Relaxed structures: Al5InAs6

Films of Al5InAs6 with (010) faces were cut to different thicknesses. Each has the bulk's composition, and bare surfaces. Indices refer to the conventional cell of the ordered crystal (Cm). On the cubic axes of the simpler crystal in which In and Al aren't told apart, (010) is of the type {110}. The in-plane lattice was held at the bulk's, and all atoms relaxed.

The (010) surface of Al5InAs6 (Cm), 6.1 Å film, relaxed in PBEsol (GPAW):
12
Lattice="7.0367 0.0001 0 -2.3437 6.6344 0 0 0 17.2847" pbc="T T F"
As 0.045 2.456 6.242
As 2.331 5.817 6.421
Al 6.852 0.148 7
Al 2.146 3.442 7
As 3.589 2.319 8.642
In -0.944 3.156 8.642
As -0.989 5.795 8.642
Al 1.408 6.469 8.642
Al 6.852 0.148 10.285
Al 2.146 3.442 10.285
As 2.331 5.817 10.863
As 0.045 2.456 11.042

The (010) surface of Al5InAs6 (Cm), 12.2 Å film, relaxed in PBEsol (GPAW):
24
Lattice="7.0367 0.0001 0 -2.3437 6.6344 0 0 0 23.3785" pbc="T T F"
As 0.002 2.49 6.2
As 2.292 5.844 6.428
Al 6.769 0.227 7.069
Al 2.042 3.497 7.086
In -1.079 3.248 8.501
Al 1.283 6.561 8.559
As 3.497 2.386 8.691
As -1.075 5.854 8.658
As 2.428 5.754 10.627
As 0.113 2.401 10.716
Al 2.427 3.267 10.747
Al -2.265 6.571 10.707
Al 1.255 6.584 12.631
Al -1.093 3.253 12.672
As -1.059 5.718 12.663
As 3.599 2.437 12.752
As 0.097 2.537 14.72
As 2.325 5.703 14.687
Al 2.455 3.244 14.819
In -2.251 6.565 14.877
Al 3.214 0.179 16.292
Al 5.597 3.544 16.31
As 3.463 2.527 16.951
As -1.169 5.808 17.179

The (010) surface of Al5InAs6 (Cm), 18.3 Å film, relaxed in PBEsol (GPAW):
36
Lattice="7.0367 0.0001 0 -2.3437 6.6344 0 0 0 29.4723" pbc="T T F"
As -0.026 2.515 6.201
As 2.26 5.865 6.438
Al 6.743 0.247 7.055
Al 2.017 3.514 7.086
In -1.101 3.264 8.51
As -1.099 5.872 8.635
Al 1.259 6.578 8.576
As 3.473 2.403 8.691
As 0.087 2.419 10.729
Al 2.401 3.286 10.741
As 2.398 5.774 10.652
Al -2.296 6.592 10.673
As -1.071 5.724 12.601
As 3.587 2.447 12.735
Al -1.116 3.273 12.692
Al 1.228 6.599 12.671
As 0.051 2.565 14.736
Al 2.397 3.286 14.736
As 2.275 5.742 14.736
In -2.298 6.596 14.736
As 3.587 2.447 16.738
Al -1.116 3.273 16.78
Al 1.228 6.599 16.802
As -1.071 5.724 16.871
As 0.087 2.419 18.744
Al 2.401 3.286 18.731
As 2.398 5.774 18.82
Al -2.296 6.592 18.799
As 3.473 2.403 20.782
As -1.099 5.872 20.837
Al 1.259 6.578 20.896
In -1.101 3.264 20.962
Al 6.743 0.247 22.417
Al 2.017 3.514 22.386
As 2.26 5.865 23.034
As -0.026 2.515 23.271
